Relaxed structures from a DFT study of interstitial P in HfO2 (P21/c)

They can include metastable forms and reference structures, such as a clean host or a free molecule. Learned potentials proposed many of the starting structures, and made any amorphous part.

A periodic cell (Hf24O48P, charge +4, net moment 1 μB), relaxed in HSE06:
73
Lattice="5.9776 -5.1817 -5.2301 5.9776 5.1817 -5.2301 3.3847 0 10.4407" pbc="T T T"
O 8.593 1.064 -7.173
Hf 10.288 -0.28 -6.739
Hf 7.454 -2.817 -6.454
Hf 7.181 2.436 -6.249
O 9.008 -1.662 -6.044
O 10.844 1.276 -5.376
O 6.079 -1.344 -5.191
O 6.209 4.037 -5.167
O 11.33 -1.251 -5.131
O 7.99 -3.469 -4.539
O 8.023 1.727 -4.47
Hf 9.784 2.795 -4.173
Hf 9.742 -2.371 -4.136
Hf 6.85 0.228 -3.662
Hf 11.964 0.221 -3.735
O 8.502 -0.914 -3.426
Hf 3.798 -2.628 -2.803
O 10.366 1.336 -2.766
O 5.337 -3.924 -2.692
O 5.296 1.36 -2.73
O 10.864 -1.321 -2.547
O 5.812 3.841 -2.516
O 5.666 -1.372 -2.4
O 2.534 0.852 -1.867
O 7.658 -4.297 -1.835
O 12.671 0.845 -1.826
O 7.589 0.863 -1.844
Hf 14.39 -0.233 -1.657
Hf 9.314 -0.23 -1.561
Hf 4.306 -0.036 -1.49
Hf 11.426 2.342 -1.183
Hf 6.516 -2.794 -1.059
Hf 6.497 2.415 -1.086
O 3.1 -1.762 -1.002
O 8.182 -1.721 -0.809
O 8.204 3.466 -0.844
O 9.993 1.241 -0.135
O 4.889 1.338 -0.102
O 10.486 -1.26 0.061
O 5.312 -1.206 0.124
O 12.325 1.781 0.728
O 7.17 -3.426 0.827
O 7.208 1.74 0.793
Hf 8.913 2.825 1.034
Hf 8.911 -2.379 1.067
Hf 11.111 0.149 1.451
Hf 6.003 0.231 1.489
Hf 0.965 0.209 1.563
O 7.764 -0.809 1.738
O 7.722 4.331 1.75
O 2.634 -0.871 1.75
O 12.846 -0.843 1.792
O 9.578 -3.84 2.463
O 4.433 1.342 2.469
O 9.591 1.349 2.491
O 4.937 -1.351 2.688
O 10.086 -1.286 2.683
O 10.051 3.836 2.661
O 6.712 0.833 3.419
Hf 8.479 -0.049 3.526
Hf 3.402 -0.196 3.67
Hf 5.557 2.399 4.103
O 7.377 -1.839 4.202
O 7.33 3.419 4.354
O 8.968 -3.729 4.955
O 9.111 1.238 5.103
O 4.005 1.261 5.08
P 8.278 -2.382 5.319
O 4.535 -1.266 5.278
O 6.285 1.788 6.018
Hf 7.997 2.829 6.278
Hf 5.136 0.23 6.668
O 6.881 -0.797 6.919

A periodic cell (Hf24O48P, charge +3), relaxed in HSE06:
73
Lattice="5.9776 -5.1817 -5.2301 5.9776 5.1817 -5.2301 3.3847 0 10.4407" pbc="T T T"
O 8.594 1.044 -7.163
Hf 10.28 -0.266 -6.74
Hf 7.446 -2.805 -6.465
Hf 7.198 2.42 -6.259
O 9.034 -1.685 -6.062
O 10.845 1.268 -5.353
O 6.175 -1.315 -5.239
O 6.215 4.023 -5.161
O 11.339 -1.247 -5.133
O 8.01 -3.451 -4.518
O 8.017 1.728 -4.463
Hf 9.779 2.792 -4.177
Hf 9.749 -2.369 -4.147
Hf 6.835 0.214 -3.667
Hf 11.971 0.219 -3.729
O 8.521 -0.892 -3.447
Hf 3.783 -2.629 -2.891
O 10.382 1.342 -2.761
O 5.337 -3.93 -2.658
O 5.286 1.365 -2.73
O 10.872 -1.322 -2.551
O 5.81 3.845 -2.519
O 5.699 -1.341 -2.405
O 7.66 -4.287 -1.842
O 2.509 0.847 -1.836
O 12.679 0.839 -1.811
O 7.584 0.868 -1.848
Hf 9.308 -0.223 -1.572
Hf 14.413 -0.224 -1.644
Hf 4.283 -0.059 -1.497
Hf 11.452 2.345 -1.156
Hf 6.494 -2.79 -1.066
Hf 6.485 2.413 -1.092
O 3.115 -1.784 -1.001
O 8.171 -1.719 -0.824
O 8.19 3.475 -0.841
O 9.931 1.241 -0.165
O 4.889 1.329 -0.108
O 10.478 -1.258 0.043
O 5.313 -1.211 0.128
O 7.169 -3.428 0.819
O 7.196 1.747 0.799
O 12.145 1.773 0.77
Hf 8.913 2.819 1.034
Hf 8.907 -2.381 1.05
Hf 11.082 0.151 1.447
Hf 0.96 0.229 1.547
Hf 6.004 0.227 1.491
O 2.632 -0.864 1.745
O 7.759 -0.814 1.736
O 12.846 -0.83 1.778
O 7.731 4.335 1.753
O 9.57 -3.842 2.435
O 4.44 1.344 2.464
O 9.574 1.334 2.497
O 4.939 -1.35 2.697
O 10.071 -1.308 2.658
O 10.048 3.828 2.667
O 6.712 0.821 3.428
Hf 8.472 -0.09 3.546
Hf 3.395 -0.196 3.666
Hf 5.564 2.4 4.1
O 7.44 -1.873 4.235
O 7.334 3.422 4.351
O 9.058 -3.748 4.935
O 9.105 1.238 5.102
O 4.005 1.27 5.062
O 4.521 -1.253 5.279
P 8.363 -2.377 5.418
O 6.275 1.803 6.025
Hf 7.999 2.838 6.279
Hf 5.13 0.235 6.678
O 6.853 -0.746 6.974

A periodic cell (Hf24O48P, charge +2, net moment 1 μB), relaxed in HSE06:
73
Lattice="5.9776 -5.1817 -5.2301 5.9776 5.1817 -5.2301 3.3847 0 10.4407" pbc="T T T"
O 8.413 0.803 -6.987
Hf 10.114 -0.231 -6.692
Hf 7.3 2.366 -6.303
O 9.004 -1.744 -5.958
O 10.866 1.251 -5.315
O 6.25 -1.279 -5.117
O 11.375 -1.217 -5.099
O 6.149 3.89 -5.064
O 8.177 -3.608 -4.392
O 8.06 1.759 -4.375
Hf 9.86 2.676 -4.182
Hf 9.912 -2.291 -4.109
Hf 6.915 0.201 -3.711
Hf 12.065 0.221 -3.682
Hf 6.53 -5.01 -3.571
O 8.628 -0.898 -3.417
O 5.174 -3.81 -2.665
O 5.35 1.321 -2.734
O 10.458 1.306 -2.727
O 5.846 -1.35 -2.527
O 10.955 -1.327 -2.499
O 5.737 3.836 -2.451
O 7.568 -4.336 -1.858
O 7.643 0.847 -1.808
O 12.76 0.887 -1.793
O 2.542 0.963 -1.814
Hf 4.327 -0.19 -1.566
Hf 9.36 -0.216 -1.518
Hf 14.452 -0.222 -1.51
Hf 6.47 -2.789 -1.081
Hf 6.521 2.373 -1.089
O 3.11 -1.856 -0.867
O 8.21 3.489 -0.852
O 8.191 -1.739 -0.819
O 4.997 1.338 -0.124
O 10.002 1.27 -0.127
O 5.399 -1.254 0.093
O 10.482 -1.249 0.11
P 2.709 0.124 0.295
O 7.199 -3.447 0.795
O 7.243 1.738 0.805
O 12.284 1.749 0.811
Hf 8.911 -2.363 1.08
Hf 8.944 2.811 1.086
Hf 6.046 0.227 1.508
Hf 11.132 0.225 1.509
O 2.587 -0.766 1.669
O 7.733 -0.864 1.8
O 12.856 -0.863 1.816
O 7.782 4.324 1.818
O 9.556 -3.828 2.518
O 4.433 1.337 2.48
O 9.561 1.352 2.491
O 4.842 -1.336 2.697
O 10.036 -1.323 2.709
O 10.073 3.867 2.761
O 6.739 0.865 3.404
Hf 3.384 -0.159 3.741
Hf 8.463 -0.189 3.688
Hf 5.579 -2.79 4.135
Hf 10.631 -2.736 4.086
Hf 5.587 2.38 4.14
O 7.3 -1.701 4.418
O 7.289 3.446 4.414
O 9.128 1.234 5.116
O 3.993 1.259 5.118
O 9.144 -3.911 5.165
O 4.521 -1.232 5.343
O 6.292 1.711 6.017
Hf 8.001 -2.331 6.302
Hf 7.994 2.751 6.307
Hf 5.135 0.215 6.775
O 6.882 -0.824 7.039

A periodic cell (Hf24O48P, charge +1), relaxed in HSE06:
73
Lattice="5.9776 -5.1817 -5.2301 5.9776 5.1817 -5.2301 3.3847 0 10.4407" pbc="T T T"
O 8.416 0.805 -6.987
Hf 10.143 -0.217 -6.706
Hf 7.256 -2.743 -6.332
Hf 7.3 2.366 -6.29
O 9.013 -1.72 -5.972
O 10.868 1.254 -5.312
O 6.251 -1.282 -5.107
O 11.387 -1.213 -5.108
O 6.071 3.829 -5.059
O 8.2 -3.53 -4.379
O 8.055 1.769 -4.371
Hf 9.853 2.72 -4.174
Hf 9.9 -2.301 -4.122
Hf 6.911 0.202 -3.705
Hf 12.051 0.227 -3.682
Hf 6.6 -5.044 -3.631
O 8.638 -0.873 -3.422
O 5.199 -3.818 -2.677
O 5.355 1.319 -2.73
O 10.453 1.325 -2.725
O 5.853 -1.349 -2.518
O 10.947 -1.32 -2.501
O 5.738 3.828 -2.457
O 2.585 1.019 -1.86
O 7.57 -4.346 -1.842
O 7.646 0.851 -1.803
O 12.756 0.887 -1.792
Hf 4.319 -0.178 -1.534
Hf 9.359 -0.215 -1.519
Hf 14.446 -0.229 -1.494
Hf 6.466 -2.803 -1.093
Hf 6.518 2.382 -1.095
O 3.13 -1.884 -0.881
O 8.193 -1.744 -0.825
O 8.22 3.479 -0.843
O 5.014 1.34 -0.124
O 10.003 1.267 -0.122
O 5.41 -1.254 0.101
O 10.477 -1.253 0.115
P 2.566 0.108 0.201
O 7.198 -3.446 0.801
O 7.249 1.744 0.81
O 12.284 1.747 0.819
Hf 8.911 -2.369 1.081
Hf 8.943 2.816 1.091
Hf 6.045 0.231 1.504
Hf 11.128 0.224 1.519
O 2.623 -0.777 1.714
O 7.741 -0.861 1.794
O 12.839 -0.872 1.818
O 7.781 4.329 1.82
O 9.562 -3.835 2.525
O 4.45 1.344 2.484
O 9.561 1.356 2.497
O 4.886 -1.329 2.706
O 10.036 -1.328 2.719
O 10.075 3.872 2.776
O 6.75 0.867 3.399
Hf 3.376 -0.165 3.718
Hf 8.463 -0.198 3.692
Hf 5.582 -2.789 4.141
Hf 5.574 2.372 4.129
O 7.301 -1.702 4.427
O 7.253 3.452 4.41
O 9.127 1.213 5.119
O 3.981 1.256 5.116
O 9.11 -3.906 5.156
O 4.523 -1.236 5.346
O 6.285 1.687 5.986
Hf 8.015 -2.342 6.323
Hf 7.97 2.741 6.325
Hf 5.138 0.213 6.773
O 6.88 -0.831 7.053

A periodic cell (Hf24O48P, net moment 1 μB), relaxed in HSE06:
73
Lattice="5.9776 -5.1817 -5.2301 5.9776 5.1817 -5.2301 3.3847 0 10.4407" pbc="T T T"
O 8.496 0.871 -7.014
Hf 10.236 -0.254 -6.784
Hf 7.321 -2.845 -6.347
Hf 7.301 2.403 -6.295
O 9.146 -1.933 -6.201
O 10.874 1.282 -5.38
O 11.516 -1.348 -5.201
O 6.18 3.984 -5.169
O 6.221 -1.271 -5.122
O 8.107 -3.525 -4.512
P 9.042 -0.122 -4.383
O 7.819 2.092 -4.293
Hf 9.897 -2.524 -4.245
Hf 9.729 2.862 -4.12
Hf 6.715 0.225 -3.692
Hf 11.94 0.182 -3.733
O 8.397 -1.263 -3.313
O 5.323 -3.856 -2.746
O 5.254 1.37 -2.712
O 10.423 1.393 -2.697
O 5.837 3.847 -2.56
O 5.753 -1.335 -2.497
O 10.88 -1.341 -2.511
O 7.638 0.788 -1.868
O 7.633 -4.295 -1.829
O 2.468 0.787 -1.826
O 12.708 0.85 -1.839
Hf 14.433 -0.208 -1.572
Hf 4.206 -0.238 -1.533
Hf 9.364 -0.239 -1.466
Hf 6.451 -2.81 -1.088
Hf 6.508 2.362 -1.148
O 8.235 3.408 -0.878
O 3.069 -1.75 -0.825
O 8.155 -1.703 -0.76
O 4.936 1.198 -0.136
O 9.993 1.223 -0.109
O 5.358 -1.273 0.121
O 10.481 -1.268 0.114
O 7.187 -3.495 0.792
O 7.23 1.672 0.754
O 12.291 1.719 0.791
Hf 8.905 -2.407 1.082
Hf 8.908 2.795 1.074
Hf 0.907 0.228 1.497
Hf 6.061 0.172 1.516
Hf 11.126 0.216 1.537
O 7.753 -0.905 1.817
O 12.861 -0.845 1.776
O 2.693 -0.747 1.779
O 7.711 4.287 1.777
O 9.556 -3.867 2.474
O 4.505 1.319 2.48
O 9.555 1.323 2.493
O 4.943 -1.319 2.727
O 10.065 -1.35 2.716
O 10.034 3.834 2.7
O 6.782 0.86 3.406
Hf 3.372 -0.199 3.691
Hf 8.492 -0.235 3.691
Hf 5.583 -2.805 4.128
Hf 5.603 2.36 4.126
O 7.305 -1.741 4.396
O 7.29 3.457 4.394
O 9.119 -3.908 5.083
O 9.093 1.246 5.1
O 4.021 1.255 5.091
O 4.503 -1.271 5.332
O 6.319 1.732 6.024
Hf 8.035 -2.401 6.285
Hf 8.044 2.832 6.28
Hf 5.159 0.193 6.722
O 6.881 -0.867 6.989

A periodic cell (Hf24O48P, charge -1), relaxed in HSE06:
73
Lattice="5.9776 -5.1817 -5.2301 5.9776 5.1817 -5.2301 3.3847 0 10.4407" pbc="T T T"
O 8.455 0.859 -7.028
Hf 10.158 -0.277 -6.738
Hf 7.319 -2.859 -6.365
O 9.168 -2.02 -6.281
Hf 7.298 2.405 -6.304
O 10.837 1.267 -5.35
O 11.509 -1.356 -5.199
O 6.176 3.989 -5.166
O 6.256 -1.272 -5.134
O 8.1 -3.575 -4.551
Hf 9.861 -2.522 -4.273
O 7.795 2.1 -4.312
P 9.17 -0.106 -4.236
Hf 9.724 2.858 -4.106
Hf 6.794 0.23 -3.718
Hf 11.912 0.182 -3.698
O 8.375 -1.354 -3.291
O 5.313 -3.85 -2.727
O 5.274 1.353 -2.728
O 10.536 1.528 -2.638
O 5.815 3.85 -2.551
O 10.945 -1.358 -2.483
O 5.759 -1.331 -2.5
O 7.632 0.803 -1.862
O 7.633 -4.28 -1.84
O 2.452 0.745 -1.831
O 12.731 0.851 -1.808
Hf 9.358 -0.223 -1.568
Hf 14.429 -0.213 -1.572
Hf 4.212 -0.244 -1.545
Hf 6.486 2.372 -1.151
Hf 6.449 -2.811 -1.078
O 8.225 3.416 -0.882
O 3.078 -1.767 -0.834
O 8.14 -1.685 -0.754
O 4.939 1.181 -0.147
O 9.994 1.225 -0.121
O 5.347 -1.287 0.132
O 10.481 -1.272 0.096
O 7.183 -3.502 0.785
O 7.22 1.679 0.752
O 12.299 1.734 0.811
Hf 8.898 -2.389 1.062
Hf 8.896 2.791 1.064
Hf 0.883 0.226 1.506
Hf 6.047 0.182 1.519
Hf 11.116 0.217 1.502
O 7.737 -0.907 1.822
O 2.67 -0.764 1.787
O 12.852 -0.837 1.761
O 7.709 4.287 1.78
O 9.556 -3.863 2.468
O 4.492 1.336 2.472
O 9.54 1.322 2.476
O 4.947 -1.251 2.745
O 10.06 -1.349 2.698
O 10.032 3.828 2.693
O 6.786 0.868 3.404
Hf 3.366 -0.189 3.688
Hf 8.503 -0.227 3.683
Hf 5.599 2.363 4.129
Hf 5.6 -2.772 4.155
O 7.33 -1.723 4.405
O 7.304 3.44 4.399
O 9.105 -3.907 5.088
O 9.099 1.241 5.091
O 4.018 1.254 5.089
O 4.496 -1.266 5.333
O 6.318 1.73 6.039
Hf 8.058 -2.395 6.293
Hf 8.044 2.831 6.294
Hf 5.155 0.192 6.722
O 6.883 -0.869 6.98

A periodic cell (Hf24O48P, charge -2, net moment 1 μB), relaxed in HSE06:
73
Lattice="5.9776 -5.1817 -5.2301 5.9776 5.1817 -5.2301 3.3847 0 10.4407" pbc="T T T"
O 8.478 0.904 -7.056
Hf 10.19 -0.214 -6.725
Hf 7.342 -2.842 -6.351
O 9.172 -1.962 -6.256
Hf 7.283 2.398 -6.291
O 11.038 1.317 -5.43
O 11.494 -1.321 -5.175
O 6.18 4.001 -5.163
O 6.242 -1.288 -5.117
O 8.114 -3.577 -4.561
P 9.125 0.051 -4.318
O 7.732 2.127 -4.287
Hf 9.798 -2.411 -4.208
Hf 9.72 2.797 -4.137
Hf 6.801 0.186 -3.677
Hf 11.966 0.217 -3.736
O 8.284 -1.524 -3.062
O 5.356 -3.836 -2.765
O 5.254 1.368 -2.695
O 10.567 1.499 -2.649
O 5.724 -1.309 -2.479
O 10.978 -1.333 -2.498
O 5.829 3.869 -2.534
O 7.671 -4.281 -1.846
O 2.458 0.757 -1.82
O 7.606 0.827 -1.827
O 12.765 0.874 -1.817
Hf 9.333 -0.228 -1.65
Hf 14.447 -0.203 -1.567
Hf 4.211 -0.224 -1.502
Hf 6.556 -2.755 -1.121
Hf 6.455 2.383 -1.124
O 8.218 3.426 -0.865
O 3.071 -1.779 -0.827
O 8.158 -1.588 -0.635
O 4.919 1.217 -0.114
O 10 1.237 -0.122
O 5.347 -1.264 0.137
O 10.528 -1.271 0.105
O 7.265 -3.484 0.793
O 7.216 1.695 0.778
O 12.311 1.73 0.799
Hf 8.932 -2.35 1.099
Hf 8.906 2.787 1.06
Hf 0.913 0.223 1.501
Hf 6.023 0.2 1.526
Hf 11.127 0.222 1.497
O 2.693 -0.787 1.789
O 12.872 -0.821 1.768
O 7.737 4.307 1.773
O 7.727 -0.894 1.864
O 9.585 -3.851 2.483
O 9.543 1.324 2.486
O 4.488 1.359 2.49
O 10.071 -1.324 2.717
O 10.043 3.829 2.699
O 4.96 -1.265 2.753
O 6.777 0.876 3.424
Hf 3.389 -0.2 3.687
Hf 8.489 -0.22 3.701
Hf 5.6 2.389 4.134
Hf 5.602 -2.781 4.151
O 7.321 -1.715 4.423
O 7.323 3.446 4.4
O 9.118 -3.9 5.078
O 9.085 1.232 5.106
O 4.035 1.26 5.097
O 4.506 -1.261 5.339
O 6.33 1.744 6.053
Hf 8.058 -2.391 6.302
Hf 8.06 2.836 6.314
Hf 5.167 0.204 6.726
O 6.879 -0.866 6.995

A periodic cell (Hf24O48P, charge -3), relaxed in HSE06:
73
Lattice="5.9776 -5.1817 -5.2301 5.9776 5.1817 -5.2301 3.3847 0 10.4407" pbc="T T T"
O 8.483 0.926 -7.092
Hf 10.22 -0.164 -6.724
Hf 7.349 -2.84 -6.352
Hf 7.256 2.381 -6.294
O 9.158 -1.926 -6.235
O 11.176 1.362 -5.522
O 11.497 -1.307 -5.171
O 6.166 4.007 -5.176
O 6.25 -1.296 -5.108
O 8.099 -3.572 -4.559
P 9.185 0.156 -4.379
O 7.634 2.14 -4.273
Hf 9.712 -2.332 -4.167
Hf 9.704 2.714 -4.193
Hf 11.985 0.246 -3.786
Hf 6.835 0.167 -3.667
O 8.183 -1.676 -2.851
O 5.377 -3.847 -2.818
O 5.243 1.356 -2.685
O 10.585 1.481 -2.647
O 5.691 -1.303 -2.481
O 10.974 -1.327 -2.497
O 5.829 3.863 -2.531
O 7.683 -4.318 -1.853
O 2.459 0.756 -1.815
O 7.609 0.843 -1.837
O 12.786 0.897 -1.846
Hf 9.325 -0.239 -1.674
Hf 14.441 -0.203 -1.576
Hf 4.208 -0.228 -1.484
Hf 6.7 -2.682 -1.194
Hf 6.425 2.378 -1.114
O 8.212 3.412 -0.86
O 3.046 -1.797 -0.834
O 8.152 -1.453 -0.503
O 4.892 1.239 -0.104
O 10.008 1.228 -0.127
O 5.337 -1.252 0.127
O 10.553 -1.288 0.118
O 7.327 -3.484 0.773
O 7.214 1.674 0.774
O 12.325 1.71 0.781
Hf 8.945 -2.332 1.132
Hf 8.896 2.776 1.053
Hf 0.926 0.2 1.491
Hf 5.992 0.198 1.524
Hf 11.14 0.22 1.491
O 2.697 -0.828 1.784
O 12.876 -0.831 1.771
O 7.733 4.299 1.764
O 7.696 -0.917 1.918
O 9.601 -3.856 2.482
O 9.534 1.314 2.48
O 4.477 1.362 2.489
O 10.07 -1.318 2.729
O 10.031 3.819 2.699
O 4.977 -1.272 2.766
O 6.771 0.886 3.424
Hf 3.396 -0.224 3.675
Hf 8.472 -0.223 3.708
Hf 5.604 -2.789 4.147
Hf 5.591 2.386 4.131
O 7.312 -1.706 4.446
O 7.317 3.45 4.401
O 9.12 -3.898 5.05
O 9.055 1.223 5.098
O 4.039 1.254 5.091
O 4.502 -1.273 5.343
O 6.335 1.734 6.056
Hf 8.063 -2.392 6.302
Hf 8.071 2.825 6.32
Hf 5.169 0.199 6.722
O 6.856 -0.889 7.008

A periodic cell (Hf24O48P, net moment 1 μB), relaxed in HSE06:
73
Lattice="5.9776 -5.1817 -5.2301 5.9776 5.1817 -5.2301 3.3847 0 10.4407" pbc="T T T"
O 8.407 0.785 -6.979
Hf 10.141 -0.222 -6.712
Hf 7.275 -2.734 -6.344
Hf 7.309 2.366 -6.309
O 9.011 -1.705 -5.932
O 10.877 1.248 -5.305
O 6.25 -1.281 -5.097
O 11.395 -1.213 -5.094
O 6.205 3.732 -5.124
O 8.217 -3.512 -4.369
O 8.081 1.741 -4.38
Hf 9.856 2.716 -4.181
Hf 9.904 -2.286 -4.107
Hf 6.528 -5.073 -3.688
Hf 6.899 0.212 -3.709
Hf 12.061 0.227 -3.671
O 8.635 -0.873 -3.401
O 5.158 -3.805 -2.661
O 5.359 1.323 -2.731
O 10.461 1.325 -2.719
O 5.849 -1.344 -2.513
O 10.952 -1.314 -2.483
O 5.729 3.808 -2.437
O 7.545 -4.357 -1.852
O 2.598 1.034 -1.877
O 7.652 0.86 -1.802
O 12.769 0.9 -1.787
Hf 4.298 -0.173 -1.525
Hf 9.354 -0.215 -1.511
Hf 14.468 -0.222 -1.459
Hf 6.457 -2.817 -1.107
Hf 6.51 2.376 -1.096
O 3.151 -1.896 -0.896
O 8.185 -1.743 -0.823
O 8.21 3.485 -0.833
O 5.011 1.345 -0.119
O 9.997 1.273 -0.123
O 5.413 -1.251 0.105
O 10.463 -1.251 0.122
P 2.571 0.132 0.261
O 7.202 -3.454 0.796
O 7.25 1.739 0.814
O 12.287 1.731 0.821
Hf 8.903 -2.367 1.084
Hf 8.943 2.828 1.096
Hf 6.04 0.232 1.508
Hf 11.118 0.219 1.539
O 2.627 -0.803 1.718
O 7.727 -0.867 1.799
O 7.776 4.321 1.842
O 12.718 -0.948 1.906
O 9.574 -3.83 2.509
O 4.45 1.347 2.49
O 9.546 1.361 2.497
O 4.885 -1.327 2.71
O 10 -1.323 2.732
O 10.088 3.879 2.751
O 6.749 0.874 3.397
Hf 3.354 -0.161 3.71
Hf 8.459 -0.195 3.71
Hf 5.579 -2.788 4.147
Hf 5.585 2.373 4.147
O 7.287 -1.691 4.44
O 7.258 3.468 4.42
O 9.144 -3.853 5.115
O 9.137 1.199 5.117
O 3.979 1.259 5.108
O 4.519 -1.23 5.34
O 6.303 1.699 5.983
Hf 8.018 -2.345 6.331
Hf 8 2.826 6.313
Hf 5.15 0.23 6.762
O 6.881 -0.833 7.051

A periodic cell (Hf24O48P, charge +5), relaxed in DD-RSH-CAM:
73
Lattice="5.9776 -5.1817 -5.2301 5.9776 5.1817 -5.2301 3.3847 0 10.4407" pbc="T T T"
O 8.462 0.956 -7.01
Hf 10.093 -0.226 -6.709
Hf 7.232 2.409 -6.32
O 8.978 -1.767 -5.974
O 10.867 1.225 -5.308
O 6.224 -1.239 -5.167
O 11.32 -1.351 -5.135
O 6.201 3.969 -5.104
O 8.083 -3.699 -4.504
O 8.117 1.839 -4.46
Hf 9.919 2.694 -4.152
Hf 9.839 -2.296 -4.074
Hf 7.001 0.254 -3.79
Hf 12.043 0.181 -3.691
Hf 6.56 -4.979 -3.59
O 8.64 -0.868 -3.455
O 5.202 -3.824 -2.666
O 5.964 -1.423 -2.651
O 5.347 1.323 -2.697
O 10.462 1.322 -2.719
O 10.921 -1.316 -2.499
O 5.737 3.858 -2.499
O 7.601 -4.386 -1.888
O 7.626 0.848 -1.876
O 12.769 0.894 -1.854
Hf 4.587 -0.325 -1.801
Hf 9.353 -0.213 -1.507
Hf 14.438 -0.209 -1.54
O 2.442 0.736 -1.42
Hf 6.599 2.464 -1.171
Hf 6.534 -2.854 -1.064
O 8.239 3.457 -0.953
O 8.225 -1.768 -0.83
O 3.045 -1.282 -0.64
O 9.962 1.26 -0.119
O 5.467 -1.352 0.013
O 4.345 0.836 0.049
O 10.485 -1.255 0.113
P 2.868 0.221 0.06
O 7.012 1.709 0.677
O 12.278 1.71 0.747
O 7.251 -3.526 0.764
Hf 8.928 -2.381 1.074
Hf 8.888 2.766 1.064
O 2.694 -0.592 1.447
Hf 11.11 0.229 1.509
Hf 6.047 0.143 1.577
O 7.723 -0.893 1.815
O 12.818 -0.861 1.845
O 7.743 4.259 1.806
O 9.665 -3.844 2.51
O 4.45 1.376 2.528
O 9.525 1.361 2.49
O 4.829 -1.321 2.671
O 10.014 -1.292 2.695
O 10.045 3.852 2.715
O 6.743 0.882 3.39
Hf 8.452 -0.178 3.686
Hf 3.409 -0.099 3.706
Hf 5.569 -2.816 4.128
Hf 10.588 -2.674 4.09
Hf 5.587 2.404 4.158
O 7.255 -1.677 4.42
O 7.3 3.459 4.452
O 9.103 -3.882 5.138
O 4.041 1.241 5.125
O 9.169 1.293 5.108
O 4.457 -1.256 5.34
O 6.315 1.67 6.104
Hf 8.001 -2.407 6.215
Hf 7.971 2.798 6.302
Hf 5.105 0.136 6.727
O 6.866 -0.916 7.101

A periodic cell (Hf24O48P, charge +4, net moment 1 μB), relaxed in DD-RSH-CAM:
73
Lattice="5.9776 -5.1817 -5.2301 5.9776 5.1817 -5.2301 3.3847 0 10.4407" pbc="T T T"
O 8.6 1.072 -7.184
Hf 10.283 -0.281 -6.734
Hf 7.458 -2.813 -6.459
Hf 7.186 2.439 -6.251
O 9.002 -1.655 -6.03
O 10.852 1.277 -5.376
O 6.068 -1.348 -5.194
O 6.202 4.033 -5.163
O 11.318 -1.253 -5.127
O 7.99 -3.482 -4.552
O 8.028 1.722 -4.481
Hf 9.781 2.793 -4.172
Hf 9.736 -2.376 -4.135
Hf 6.854 0.231 -3.661
Hf 11.965 0.219 -3.734
O 8.494 -0.923 -3.413
Hf 3.807 -2.632 -2.803
O 10.377 1.337 -2.765
O 5.337 -3.928 -2.685
O 5.303 1.354 -2.731
O 10.853 -1.32 -2.545
O 5.801 3.841 -2.509
O 5.656 -1.371 -2.387
O 2.541 0.871 -1.88
O 7.598 0.876 -1.858
O 7.665 -4.285 -1.847
O 12.677 0.855 -1.838
Hf 14.386 -0.233 -1.658
Hf 9.31 -0.228 -1.561
Hf 4.299 -0.033 -1.49
Hf 11.432 2.345 -1.18
Hf 6.518 -2.793 -1.056
Hf 6.498 2.415 -1.084
O 3.104 -1.768 -1.005
O 8.175 -1.71 -0.797
O 8.195 3.478 -0.83
O 10.008 1.242 -0.136
O 4.896 1.338 -0.105
O 10.478 -1.26 0.066
O 5.3 -1.205 0.132
O 12.344 1.782 0.727
O 7.178 -3.439 0.814
O 7.216 1.728 0.779
Hf 8.91 2.824 1.033
Hf 8.908 -2.38 1.064
Hf 11.116 0.146 1.453
Hf 6.004 0.229 1.489
Hf 0.963 0.206 1.57
O 7.758 -0.818 1.749
O 2.626 -0.88 1.762
O 12.838 -0.857 1.809
O 7.712 4.318 1.764
O 9.587 -3.841 2.457
O 4.441 1.339 2.467
O 9.599 1.346 2.489
O 4.927 -1.349 2.695
O 10.081 -1.283 2.681
O 10.038 3.837 2.665
O 6.723 0.849 3.401
Hf 8.48 -0.044 3.519
Hf 3.398 -0.194 3.671
Hf 5.559 2.402 4.104
O 7.38 -1.835 4.204
O 7.322 3.433 4.369
O 8.971 -3.717 4.939
O 9.12 1.241 5.098
O 4.015 1.263 5.076
P 8.283 -2.384 5.299
O 4.525 -1.269 5.281
O 6.292 1.777 6.004
Hf 7.992 2.825 6.279
Hf 5.139 0.228 6.669
O 6.869 -0.806 6.936
